Relaxed structures: CoAl6Si2

One point defect at a time was put into CoAl6Si2: Al vacancy (12-fold site); Si vacancy; Al-on-Si antisite. The perfect cell has 27 atoms. Its lattice was held, and the atoms relaxed.

CoAl6Si2 (P31m), relaxed in r2SCAN (our DFT code):
{"group": "P31m", "cell": {"a": 6.545, "c": 3.668}, "sites": [["Al", "3c", 0, 0.3743, 0], ["Al", "3c", 0, 0.7552, 0.5001], ["Co", "1a", 0, 0, 0.0001], ["Si", "2b", "1/3", "2/3", 0.4998]]}

CoAl6Si2 (P31m), relaxed in PBEsol (our DFT code):
{"group": "P31m", "cell": {"a": 6.56, "c": 3.643}, "sites": [["Al", "3c", 0, 0.3766, 0], ["Al", "3c", 0, 0.7546, 0.5001], ["Co", "1a", 0, 0, 0], ["Si", "2b", "1/3", "2/3", 0.4999]]}

CoAl6Si2 (P31m), relaxed in SCAN+rVV10 (VASP):
{"group": "P31m", "cell": {"a": 6.536, "c": 3.634}, "sites": [["Al", "3c", 0, 0.3765, 0.0001], ["Al", "3c", 0, 0.7543, 0.4999], ["Co", "1a", 0, 0, 0.9994], ["Si", "2b", "1/3", "2/3", 0.5003]]}

A neutral Al vacancy (12-fold site) in CoAl6Si2 (P31m), 27-atom cell, relaxed in r2SCAN (our DFT code):
26
Lattice="6.5452 0 3.6675 -3.2726 5.6683 3.6675 -3.2726 -5.6683 3.6675" pbc="T T T"
Al -0.796 -1.286 1.837
Al 1.511 0.046 1.837
Al -2.384 0.153 3.646
Al 1.059 2.141 3.646
Al -2.018 3.495 3.643
Al -2.232 -3.563 3.718
Al 1.214 -2.102 3.676
Co 0.019 -0.032 3.743
Al 4.202 0.152 3.718
Si -0.002 -3.8 5.468
Si -3.297 -1.988 5.494
Si 3.292 -1.899 5.468
Al -0.82 -1.414 5.506
Al -4.886 -0.023 5.479
Al 1.635 0.003 5.506
Al -0.809 1.401 5.543
Si 3.37 1.861 5.494
Al 2.463 4.22 5.479
Si -3.298 1.936 5.565
Si -0.027 3.824 5.565
Al 1.257 -2.177 7.347
Al -2.46 -0.041 7.311
Co 0.016 -0.028 7.328
Al 1.266 2.109 7.311
Al -0.788 1.366 9.12
Co 0.045 -0.078 10.919

A neutral Al vacancy (12-fold site) in CoAl6Si2 (P31m), 27-atom cell, relaxed in PBEsol (our DFT code):
26
Lattice="6.5605 0 3.6429 -3.2802 5.6815 3.6429 -3.2802 -5.6815 3.6429" pbc="T T T"
Al -0.8 -1.275 1.825
Al 1.504 0.055 1.825
Al -2.407 0.118 3.631
Al 1.101 2.144 3.631
Al -2.022 3.502 3.624
Al -2.205 -3.565 3.681
Al 1.217 -2.108 3.658
Co 0.014 -0.025 3.73
Al 4.19 0.128 3.681
Si -0.008 -3.808 5.426
Si 3.302 -1.897 5.426
Al -4.892 -0.025 5.434
Al 2.468 4.224 5.434
Si -3.312 -2.01 5.457
Al -0.83 -1.421 5.476
Al 1.646 0.008 5.476
Al -0.817 1.416 5.514
Si -3.313 1.949 5.534
Si 3.397 1.864 5.457
Si -0.031 3.843 5.534
Al 1.266 -2.192 7.29
Al -2.487 -0.051 7.263
Co 0.014 -0.024 7.278
Al 1.288 2.129 7.263
Al -0.796 1.378 9.052
Co 0.041 -0.071 10.833

A neutral Al vacancy (12-fold site) in CoAl6Si2 (P31m), 27-atom cell, relaxed in SCAN+rVV10 (VASP):
26
Lattice="6.5356 0 3.6335 -3.2678 5.66 3.6335 -3.2678 -5.66 3.6335" pbc="T T T"
Al -0.797 -1.28 1.824
Al 1.507 0.051 1.824
Al 1.216 -2.106 3.648
Al -2.358 0.205 3.597
Al 1.002 2.145 3.597
Al -2.005 3.472 3.608
Al -2.249 -3.553 3.685
Co 0.022 -0.037 3.73
Al 4.201 0.172 3.685
Si -0.001 -3.801 5.405
Si -3.3 -1.987 5.434
Si 3.292 -1.9 5.405
Al -4.869 -0.024 5.419
Si 3.371 1.865 5.434
Al 2.456 4.205 5.419
Al -0.827 -1.43 5.461
Al 1.652 0.001 5.461
Al -0.809 1.402 5.521
Si -3.297 1.936 5.536
Si -0.028 3.823 5.536
Al -2.481 -0.06 7.246
Al 1.292 2.119 7.246
Al 1.267 -2.195 7.275
Co 0.02 -0.035 7.26
Al -0.789 1.366 9.014
Co 0.048 -0.083 10.802

A neutral Si vacancy in CoAl6Si2 (P31m), 27-atom cell, relaxed in r2SCAN (our DFT code):
{"group": "R3", "cell": {"a": 11.337, "c": 11.003}, "sites": [["Al", "9b", 0.0819, 0.8791, 0.3336], ["Al", "9b", 0.0819, 0.8686, 0.9972], ["Al", "9b", 0.0874, 0.8731, 0.6683], ["Al", "9b", 0.1578, 0.4143, 0.4981], ["Al", "9b", 0.163, 0.4129, 0.1702], ["Al", "9b", 0.1754, 0.429, 0.8318], ["Co", "9b", 0.0042, 0.334, 0.0001], ["Si", "3a", 0, 0, 0.5011], ["Si", "3a", 0, 0, 0.8368], ["Si", "9b", 0.0029, 0.6695, 0.4991]]}

A neutral Si vacancy in CoAl6Si2 (P31m), 27-atom cell, relaxed in PBEsol (our DFT code):
{"group": "R3", "cell": {"a": 11.363, "c": 10.929}, "sites": [["Al", "9b", 0.0802, 0.8788, 0.3333], ["Al", "9b", 0.0803, 0.8697, 0.9976], ["Al", "9b", 0.0861, 0.8723, 0.6684], ["Al", "9b", 0.1582, 0.4143, 0.4976], ["Al", "9b", 0.1636, 0.413, 0.1705], ["Al", "9b", 0.1766, 0.4303, 0.8319], ["Co", "9b", 0.0044, 0.3339, 0], ["Si", "3a", 0, 0, 0.5025], ["Si", "3a", 0, 0, 0.8353], ["Si", "9b", 0.003, 0.6694, 0.4993]]}

A neutral Si vacancy in CoAl6Si2 (P31m), 27-atom cell, relaxed in SCAN+rVV10 (VASP):
{"group": "R3", "cell": {"a": 11.32, "c": 10.901}, "sites": [["Al", "9b", 0.0795, 0.8827, 0.666], ["Al", "9b", 0.0804, 0.87, 0.3311], ["Al", "9b", 0.0861, 0.8707, 0.0018], ["Al", "9b", 0.1586, 0.4143, 0.8301], ["Al", "9b", 0.1641, 0.4127, 0.5045], ["Al", "9b", 0.1756, 0.4293, 0.1651], ["Co", "9b", 0.0045, 0.3337, 0.3333], ["Si", "3a", 0, 0, 0.1693], ["Si", "3a", 0, 0, 0.8386], ["Si", "9b", 0.0032, 0.6693, 0.8322]]}

A neutral Al-on-Si antisite in CoAl6Si2 (P31m), 27-atom cell, relaxed in r2SCAN (our DFT code):
{"group": "R3", "cell": {"a": 11.337, "c": 11.003}, "sites": [["Al", "3a", 0, 0, 0.1687], ["Al", "9b", 0.0837, 0.8764, 0.6666], ["Al", "9b", 0.0853, 0.8757, 0.0013], ["Al", "9b", 0.0859, 0.873, 0.3322], ["Al", "9b", 0.1614, 0.4111, 0.8335], ["Al", "9b", 0.1626, 0.4144, 0.5003], ["Al", "9b", 0.163, 0.4155, 0.1659], ["Co", "9b", 0.0001, 0.3321, 0.6666], ["Si", "3a", 0, 0, 0.4956], ["Si", "3a", 0, 0, 0.8365], ["Si", "9b", 0.0002, 0.6651, 0.1667]]}

A neutral Al-on-Si antisite in CoAl6Si2 (P31m), 27-atom cell, relaxed in PBEsol (our DFT code):
{"group": "R3", "cell": {"a": 11.363, "c": 10.929}, "sites": [["Al", "3a", 0, 0, 0.1684], ["Al", "9b", 0.0822, 0.8761, 0.6667], ["Al", "9b", 0.0838, 0.8735, 0.001], ["Al", "9b", 0.0845, 0.8717, 0.3324], ["Al", "9b", 0.162, 0.4117, 0.8331], ["Al", "9b", 0.1631, 0.4148, 0.5007], ["Al", "9b", 0.1635, 0.4159, 0.1658], ["Co", "9b", 0.0012, 0.3344, 0.3332], ["Si", "3a", 0, 0, 0.4948], ["Si", "3a", 0, 0, 0.8373], ["Si", "9b", 0.0002, 0.665, 0.1668]]}

A neutral Al-on-Si antisite in CoAl6Si2 (P31m), 27-atom cell, relaxed in SCAN+rVV10 (VASP):
{"group": "R3", "cell": {"a": 11.32, "c": 10.901}, "sites": [["Al", "3a", 0, 0, 0.503], ["Al", "9b", 0.0818, 0.8767, 0], ["Al", "9b", 0.0842, 0.8744, 0.3347], ["Al", "9b", 0.0848, 0.8707, 0.6654], ["Al", "9b", 0.1618, 0.4112, 0.1666], ["Al", "9b", 0.1636, 0.4149, 0.8345], ["Al", "9b", 0.1638, 0.4164, 0.4985], ["Co", "9b", 0.0021, 0.3354, 0.6666], ["Si", "3a", 0, 0, 0.1712], ["Si", "3a", 0, 0, 0.8266], ["Si", "9b", 0.0002, 0.6651, 0.5001]]}
